Relaxed structures: V3PtN

In V3PtN, every V atom was replaced by Ti, Nb or Ta. Each began in the structure of V3PtN, and the atoms and the lattice relaxed within its symmetry.

V3PtN (Pmmm), relaxed in PBEsol:
{"group": "Pmmm", "cell": {"a": 2.745, "b": 3.912, "c": 5.455}, "sites": [["N", "1e", 0, 0.5, 0], ["Pt", "1c", 0, 0, 0.5], ["V", "1a", 0, 0, 0], ["V", "2t", 0.5, 0.5, 0.2507]]}

V3PtN (Pmmm), relaxed in r2SCAN+SOC:
{"group": "Pmmm", "cell": {"a": 2.765, "b": 3.935, "c": 5.471}, "sites": [["N", "1e", 0, 0.5, 0], ["Pt", "1c", 0, 0, 0.5], ["V", "1a", 0, 0, 0], ["V", "2t", 0.5, 0.5, 0.2513]]}

V3PtN (Pmmm), relaxed in HSE06:
{"group": "Pmmm", "cell": {"a": 2.748, "b": 3.91, "c": 5.455}, "sites": [["N", "1e", 0, 0.5, 0], ["Pt", "1c", 0, 0, 0.5], ["V", "1a", 0, 0, 0], ["V", "2t", 0.5, 0.5, 0.2472]]}

Ti3PtN (Pmmm), unstable to distortion according to a learned potential, relaxed in PBEsol:
{"group": "Pmmm", "cell": {"a": 2.889, "b": 3.977, "c": 5.768}, "sites": [["N", "1e", 0, 0.5, 0], ["Pt", "1c", 0, 0, 0.5], ["Ti", "1a", 0, 0, 0], ["Ti", "2t", 0.5, 0.5, 0.254]]}

Ti3PtN (Pmmm), unstable to distortion according to a learned potential, relaxed in r2SCAN+SOC:
{"group": "Pmmm", "cell": {"a": 2.92, "b": 3.987, "c": 5.806}, "sites": [["N", "1e", 0, 0.5, 0], ["Pt", "1c", 0, 0, 0.5], ["Ti", "1a", 0, 0, 0], ["Ti", "2t", 0.5, 0.5, 0.2547]]}

Ti3PtN (Pmmm), unstable to distortion according to a learned potential, relaxed in HSE06:
{"group": "Pmmm", "cell": {"a": 2.905, "b": 3.956, "c": 5.821}, "sites": [["N", "1e", 0, 0.5, 0], ["Pt", "1c", 0, 0, 0.5], ["Ti", "1a", 0, 0, 0], ["Ti", "2t", 0.5, 0.5, 0.2543]]}

Nb3PtN (Pmmm), unstable to distortion according to a learned potential, relaxed in PBEsol:
{"group": "Pmmm", "cell": {"a": 2.918, "b": 4.227, "c": 5.877}, "sites": [["N", "1e", 0, 0.5, 0], ["Nb", "1a", 0, 0, 0], ["Nb", "2t", 0.5, 0.5, 0.258], ["Pt", "1c", 0, 0, 0.5]]}

Nb3PtN (Pmmm), unstable to distortion according to a learned potential, relaxed in r2SCAN+SOC:
{"group": "Pmmm", "cell": {"a": 2.968, "b": 4.251, "c": 5.881}, "sites": [["N", "1e", 0, 0.5, 0], ["Nb", "1a", 0, 0, 0], ["Nb", "2t", 0.5, 0.5, 0.2558], ["Pt", "1c", 0, 0, 0.5]]}

Nb3PtN (Pmmm), unstable to distortion according to a learned potential, relaxed in HSE06:
{"group": "Pmmm", "cell": {"a": 2.961, "b": 4.235, "c": 5.862}, "sites": [["N", "1e", 0, 0.5, 0], ["Nb", "1a", 0, 0, 0], ["Nb", "2t", 0.5, 0.5, 0.2505], ["Pt", "1c", 0, 0, 0.5]]}

Ta3PtN (Pmmm), unstable to distortion according to a learned potential, relaxed in PBEsol:
{"group": "Pmmm", "cell": {"a": 2.957, "b": 4.218, "c": 5.827}, "sites": [["N", "1e", 0, 0.5, 0], ["Pt", "1c", 0, 0, 0.5], ["Ta", "1a", 0, 0, 0], ["Ta", "2t", 0.5, 0.5, 0.2542]]}

Ta3PtN (Pmmm), unstable to distortion according to a learned potential, relaxed in r2SCAN+SOC:
{"group": "Pmmm", "cell": {"a": 2.984, "b": 4.236, "c": 5.834}, "sites": [["N", "1e", 0, 0.5, 0], ["Pt", "1c", 0, 0, 0.5], ["Ta", "1a", 0, 0, 0], ["Ta", "2t", 0.5, 0.5, 0.2538]]}

Ta3PtN (Pmmm), unstable to distortion according to a learned potential, relaxed in HSE06:
{"group": "Pmmm", "cell": {"a": 2.973, "b": 4.242, "c": 5.838}, "sites": [["N", "1e", 0, 0.5, 0], ["Pt", "1c", 0, 0, 0.5], ["Ta", "1a", 0, 0, 0], ["Ta", "2t", 0.5, 0.5, 0.2505]]}

Ta3PtN (Pmmm), held on the lattice of V3PtN, relaxed in r2SCAN:
{"group": "Pmmm", "cell": {"a": 2.766, "b": 3.934, "c": 5.477}, "sites": [["N", "1e", 0, 0.5, 0], ["Pt", "1c", 0, 0, 0.5], ["Ta", "1a", 0, 0, 0], ["Ta", "2t", 0.5, 0.5, 0.2653]]}

Ta3PtN (Pmmm), held on the lattice of V3PtN, relaxed in PBEsol:
{"group": "Pmmm", "cell": {"a": 2.745, "b": 3.912, "c": 5.455}, "sites": [["N", "1e", 0, 0.5, 0], ["Pt", "1c", 0, 0, 0.5], ["Ta", "1a", 0, 0, 0], ["Ta", "2t", 0.5, 0.5, 0.2657]]}

Ta3PtN (Pmmm), held on the lattice of V3PtN, relaxed in r2SCAN+SOC:
{"group": "Pmmm", "cell": {"a": 2.764, "b": 3.935, "c": 5.471}, "sites": [["N", "1e", 0, 0.5, 0], ["Pt", "1c", 0, 0, 0.5], ["Ta", "1a", 0, 0, 0], ["Ta", "2t", 0.5, 0.5, 0.2653]]}

Ta3PtN (Pmmm), held on the lattice of V3PtN, relaxed in HSE06:
{"group": "Pmmm", "cell": {"a": 2.747, "b": 3.911, "c": 5.454}, "sites": [["N", "1e", 0, 0.5, 0], ["Pt", "1c", 0, 0, 0.5], ["Ta", "1a", 0, 0, 0], ["Ta", "2t", 0.5, 0.5, 0.2636]]}
